Relaxed structures: TaC

In TaC, one Ta atom in 18 was replaced by Zr or Mo. All runs used one cell of 36 atoms, in which the atoms and the lattice relaxed.

Zr substituting for Ta in TaC (P63/mmc), 1 in 18, relaxed in r2SCAN (VASP):
{"group": "R-3m", "cell": {"a": 9.451, "c": 16.548}, "sites": [["C", "18h", 0.1066, 0.5533, 0.5808], ["C", "18h", 0.1102, 0.5551, 0.9168], ["C", "18h", 0.1107, 0.2213, 0.5839], ["Ta", "3b", 0, 0, 0.5], ["Ta", "6c", 0, 0, 0.1682], ["Ta", "6c", 0, 0, 0.3339], ["Ta", "18f", 0, 0.3356, 0], ["Ta", "18g", 0, 0.3347, 0.5], ["Zr", "3a", 0, 0, 0]]}

Zr substituting for Ta in TaC (P63/mmc), 1 in 18, relaxed in PBEsol (VASP):
{"group": "R-3m", "cell": {"a": 9.363, "c": 16.568}, "sites": [["C", "18h", 0.1065, 0.5533, 0.5809], ["C", "18h", 0.1103, 0.5552, 0.9166], ["C", "18h", 0.1107, 0.2213, 0.5838], ["Ta", "3b", 0, 0, 0.5], ["Ta", "6c", 0, 0, 0.1677], ["Ta", "6c", 0, 0, 0.3338], ["Ta", "18f", 0, 0.3358, 0], ["Ta", "18g", 0, 0.3343, 0.5], ["Zr", "3a", 0, 0, 0]]}

Mo substituting for Ta in TaC (P63/mmc), 1 in 18, relaxed in r2SCAN (VASP):
{"group": "R-3m", "cell": {"a": 9.379, "c": 16.566}, "sites": [["C", "18h", 0.1105, 0.5552, 0.9174], ["C", "18h", 0.1106, 0.5553, 0.2506], ["C", "18h", 0.1108, 0.2216, 0.9153], ["Mo", "3a", 0, 0, 0], ["Ta", "3b", 0, 0, 0.5], ["Ta", "6c", 0, 0, 0.167], ["Ta", "6c", 0, 0, 0.3324], ["Ta", "18f", 0, 0.3284, 0], ["Ta", "18g", 0, 0.3322, 0.5]]}

Mo substituting for Ta in TaC (P63/mmc), 1 in 18, relaxed in PBEsol (VASP):
{"group": "R-3m", "cell": {"a": 9.285, "c": 16.605}, "sites": [["C", "18h", 0.1103, 0.2207, 0.9156], ["C", "18h", 0.1103, 0.5552, 0.9175], ["C", "18h", 0.1107, 0.5554, 0.2505], ["Mo", "3a", 0, 0, 0], ["Ta", "3b", 0, 0, 0.5], ["Ta", "6c", 0, 0, 0.1676], ["Ta", "6c", 0, 0, 0.3328], ["Ta", "18f", 0, 0.328, 0], ["Ta", "18g", 0, 0.3322, 0.5]]}
